Relaxed structures from a DFT study of interstitial N in Ge (Fd-3m)

They can include metastable forms and reference structures, such as a clean host or a free molecule. Learned potentials proposed many of the starting structures, and made any amorphous part.

A periodic cell (Ge54N, charge -3), relaxed in HSE06:
55
Lattice="8.5147 -8.5147 0 8.5147 0 8.5147 0 -8.5147 8.5147" pbc="T T T"
Ge 7.822 -6.411 2.098
Ge 4.945 -3.536 2.099
Ge 2.276 -0.564 2.265
Ge 9.223 -10.646 3.425
Ge 6.385 -7.805 3.557
Ge 3.548 -4.971 3.557
Ge 7.833 -9.252 4.928
Ge 2.103 -3.522 4.929
Ge 4.964 -6.39 4.984
Ge 10.525 -6.39 4.953
Ge 7.84 -3.518 4.991
Ge 4.964 -0.831 4.95
Ge 9.271 -13.475 6.397
Ge 12.056 -10.685 6.394
Ge 6.393 -10.599 6.395
Ge 3.533 -7.821 6.402
Ge 9.184 -7.813 6.393
Ge 6.397 -4.957 6.399
Ge 10.757 -3.658 7.699
Ge 7.687 -0.594 7.694
Ge 7.799 -12.069 7.791
Ge 4.934 -9.266 7.828
Ge 10.649 -9.22 7.791
Ge 2.088 -6.421 7.829
Ge 7.844 -6.356 7.825
Ge 4.999 -3.509 7.825
Ge 13.479 -6.385 7.884
Ge 12.053 -13.473 9.155
Ge 9.224 -10.644 9.238
Ge 6.394 -7.816 9.156
Ge 9.22 -16.433 9.255
Ge 6.388 -13.483 9.255
Ge 3.441 -10.647 9.258
Ge 15.011 -10.645 9.252
Ge 12.06 -7.808 9.255
Ge 9.223 -4.859 9.252
Ge 4.969 -6.383 10.478
Ge 10.658 -12.077 10.649
Ge 13.506 -9.241 10.611
Ge 10.626 -6.364 10.613
Ge 7.79 -9.211 10.65
Ge 7.653 -3.7 10.783
Ge 9.172 -13.478 12.063
Ge 6.393 -10.701 12.064
Ge 12.054 -10.586 12.062
Ge 9.278 -7.813 12.065
Ge 12.326 -16.055 12.297
Ge 14.641 -13.743 12.301
N 13.484 -14.899 13.459
Ge 13.486 -11.936 13.465
Ge 10.605 -9.261 13.508
Ge 7.933 -6.379 13.468
Ge 14.665 -16.079 14.643
Ge 12.289 -13.702 14.656
Ge 9.219 -10.647 15.028

A periodic cell (Ge54N, charge -2, net moment 1 μB), relaxed in HSE06:
55
Lattice="8.5147 -8.5147 0 8.5147 0 8.5147 0 -8.5147 8.5147" pbc="T T T"
Ge 7.824 -6.412 2.101
Ge 4.943 -3.533 2.102
Ge 2.267 -0.574 2.262
Ge 9.224 -10.644 3.426
Ge 6.388 -7.807 3.551
Ge 3.545 -4.967 3.551
Ge 7.833 -9.249 4.923
Ge 2.103 -3.521 4.923
Ge 4.965 -6.389 4.968
Ge 10.523 -6.384 4.956
Ge 7.814 -3.541 4.959
Ge 4.971 -0.832 4.956
Ge 9.268 -13.468 6.392
Ge 12.049 -10.682 6.391
Ge 6.401 -10.6 6.392
Ge 3.541 -7.812 6.395
Ge 9.186 -7.818 6.392
Ge 6.389 -4.964 6.393
Ge 10.705 -3.611 7.731
Ge 7.739 -0.649 7.729
Ge 7.799 -12.069 7.788
Ge 4.945 -9.252 7.814
Ge 10.646 -9.222 7.79
Ge 2.101 -6.409 7.815
Ge 7.831 -6.366 7.813
Ge 4.986 -3.523 7.812
Ge 13.48 -6.388 7.947
Ge 9.235 -16.405 9.244
Ge 12.058 -13.479 9.171
Ge 14.98 -10.658 9.244
Ge 3.468 -10.635 9.245
Ge 9.223 -10.645 9.23
Ge 6.389 -7.811 9.171
Ge 9.209 -4.885 9.244
Ge 6.401 -13.469 9.271
Ge 12.045 -7.821 9.271
Ge 4.969 -6.385 10.516
Ge 10.655 -12.075 10.639
Ge 7.792 -9.215 10.639
Ge 13.505 -9.242 10.617
Ge 10.623 -6.362 10.617
Ge 7.663 -3.687 10.78
Ge 9.181 -13.479 12.051
Ge 6.39 -10.69 12.05
Ge 12.055 -10.597 12.05
Ge 9.267 -7.813 12.051
Ge 12.305 -16.078 12.307
Ge 14.662 -13.72 12.309
N 13.486 -14.896 13.548
Ge 13.481 -11.933 13.469
Ge 10.631 -9.235 13.476
Ge 7.933 -6.386 13.469
Ge 14.67 -16.084 14.671
Ge 12.3 -13.71 14.672
Ge 9.221 -10.646 14.933

A periodic cell (Ge54N, charge -1), relaxed in DD-RSH-CAM:
55
Lattice="8.5147 -8.5147 0 8.5147 0 8.5147 0 -8.5147 8.5147" pbc="T T T"
Ge 4.792 -3.367 2.115
Ge 7.589 -6.184 2.204
Ge 2.051 -0.635 2.177
Ge 9.239 -10.679 3.591
Ge 6.435 -7.837 3.56
Ge 3.553 -4.946 3.561
Ge 5.028 -6.388 4.9
Ge 7.804 -3.619 4.881
Ge 7.82 -9.256 4.995
Ge 10.675 -6.396 4.99
Ge 2.109 -3.602 5.028
Ge 5.021 -0.682 5.026
Ge 3.672 -7.835 6.279
Ge 6.429 -10.701 6.423
Ge 12.084 -10.66 6.391
Ge 9.259 -7.835 6.405
Ge 6.413 -4.991 6.384
Ge 9.25 -13.568 6.483
Ge 2.302 -6.476 7.718
Ge 7.902 -0.883 7.701
Ge 5.001 -9.242 7.779
Ge 10.675 -9.25 7.828
Ge 7.832 -6.409 7.803
Ge 4.996 -3.565 7.798
Ge 10.661 -3.582 7.776
Ge 7.811 -12.136 7.864
Ge 13.56 -6.39 7.867
Ge 9.351 -16.453 8.968
N 8.063 -15.227 9.11
Ge 12.103 -13.526 9.211
Ge 9.243 -10.678 9.24
Ge 14.955 -10.67 9.212
Ge 3.413 -10.51 9.19
Ge 6.409 -7.83 9.233
Ge 12.102 -7.819 9.244
Ge 9.252 -4.988 9.235
Ge 6.216 -13.31 9.318
Ge 10.673 -12.112 10.63
Ge 13.539 -9.247 10.635
Ge 7.825 -9.25 10.65
Ge 4.997 -6.408 10.653
Ge 10.672 -6.403 10.653
Ge 7.829 -3.574 10.652
Ge 12.112 -10.687 12.039
Ge 12.095 -16.331 12.102
Ge 9.257 -13.537 12.053
Ge 14.942 -13.519 12.093
Ge 6.364 -10.64 12.075
Ge 9.255 -7.835 12.077
Ge 13.513 -12.094 13.488
Ge 10.69 -9.274 13.454
Ge 7.846 -6.423 13.509
Ge 9.251 -10.783 14.78
Ge 12.121 -13.527 14.939
Ge 14.991 -16.34 14.998

A periodic cell (Ge54N, charge -3), relaxed in DD-RSH-CAM:
55
Lattice="8.5147 -8.5147 0 8.5147 0 8.5147 0 -8.5147 8.5147" pbc="T T T"
Ge 7.822 -6.414 2.097
Ge 4.942 -3.537 2.098
Ge 2.285 -0.554 2.273
Ge 9.223 -10.646 3.412
Ge 6.384 -7.803 3.558
Ge 3.549 -4.972 3.559
Ge 7.835 -9.254 4.922
Ge 2.1 -3.519 4.923
Ge 4.964 -6.39 4.988
Ge 10.521 -6.392 4.953
Ge 7.842 -3.516 4.991
Ge 4.963 -0.836 4.951
Ge 9.274 -13.472 6.399
Ge 12.053 -10.687 6.395
Ge 6.396 -10.596 6.397
Ge 3.531 -7.823 6.403
Ge 9.181 -7.816 6.395
Ge 6.398 -4.956 6.4
Ge 10.764 -3.663 7.692
Ge 7.68 -0.587 7.687
Ge 7.8 -12.068 7.791
Ge 4.93 -9.269 7.83
Ge 10.648 -9.221 7.791
Ge 2.085 -6.425 7.831
Ge 7.847 -6.353 7.826
Ge 5.003 -3.506 7.826
Ge 13.479 -6.385 7.888
Ge 12.052 -13.471 9.151
Ge 9.224 -10.644 9.24
Ge 6.396 -7.818 9.153
Ge 9.218 -16.439 9.257
Ge 6.389 -13.481 9.255
Ge 3.435 -10.648 9.261
Ge 15.018 -10.643 9.254
Ge 12.059 -7.809 9.255
Ge 9.225 -4.852 9.254
Ge 4.97 -6.383 10.472
Ge 10.659 -12.079 10.649
Ge 13.509 -9.24 10.61
Ge 10.626 -6.362 10.612
Ge 7.789 -9.21 10.65
Ge 7.644 -3.71 10.79
Ge 9.17 -13.478 12.061
Ge 6.394 -10.703 12.062
Ge 12.053 -10.584 12.06
Ge 9.279 -7.814 12.063
Ge 12.33 -16.052 12.3
Ge 14.637 -13.747 12.305
N 13.483 -14.899 13.462
Ge 13.487 -11.931 13.465
Ge 10.603 -9.263 13.509
Ge 7.938 -6.377 13.469
Ge 14.664 -16.077 14.641
Ge 12.29 -13.704 14.654
Ge 9.218 -10.647 15.032

A periodic cell (Ge54N, charge -2, net moment 1 μB), relaxed in DD-RSH-CAM:
55
Lattice="8.5147 -8.5147 0 8.5147 0 8.5147 0 -8.5147 8.5147" pbc="T T T"
Ge 7.825 -6.415 2.1
Ge 4.94 -3.532 2.101
Ge 2.276 -0.566 2.267
Ge 9.224 -10.644 3.414
Ge 6.387 -7.806 3.551
Ge 3.545 -4.968 3.551
Ge 7.835 -9.251 4.917
Ge 2.101 -3.519 4.918
Ge 4.964 -6.389 4.97
Ge 10.519 -6.384 4.959
Ge 7.815 -3.54 4.96
Ge 4.971 -0.836 4.958
Ge 9.27 -13.465 6.393
Ge 12.046 -10.685 6.393
Ge 6.404 -10.597 6.393
Ge 3.54 -7.813 6.395
Ge 9.184 -7.822 6.393
Ge 6.39 -4.963 6.393
Ge 10.713 -3.619 7.719
Ge 7.731 -0.641 7.717
Ge 7.8 -12.068 7.788
Ge 4.942 -9.254 7.815
Ge 10.645 -9.223 7.79
Ge 2.098 -6.412 7.816
Ge 7.833 -6.363 7.814
Ge 4.989 -3.521 7.813
Ge 13.48 -6.388 7.954
Ge 9.233 -16.412 9.244
Ge 12.056 -13.478 9.168
Ge 14.987 -10.656 9.243
Ge 3.461 -10.637 9.244
Ge 9.222 -10.645 9.232
Ge 6.39 -7.812 9.169
Ge 9.21 -4.878 9.243
Ge 6.404 -13.467 9.272
Ge 12.042 -7.824 9.273
Ge 4.969 -6.384 10.512
Ge 10.655 -12.076 10.639
Ge 7.791 -9.214 10.639
Ge 13.508 -9.243 10.616
Ge 10.621 -6.359 10.615
Ge 7.654 -3.696 10.787
Ge 9.181 -13.479 12.049
Ge 6.391 -10.691 12.049
Ge 12.054 -10.597 12.049
Ge 9.268 -7.813 12.049
Ge 12.31 -16.074 12.313
Ge 14.658 -13.724 12.314
Ge 13.481 -11.928 13.471
Ge 10.63 -9.236 13.477
Ge 7.937 -6.386 13.471
N 13.486 -14.895 13.552
Ge 14.668 -16.082 14.674
Ge 12.302 -13.711 14.675
Ge 9.221 -10.647 14.935
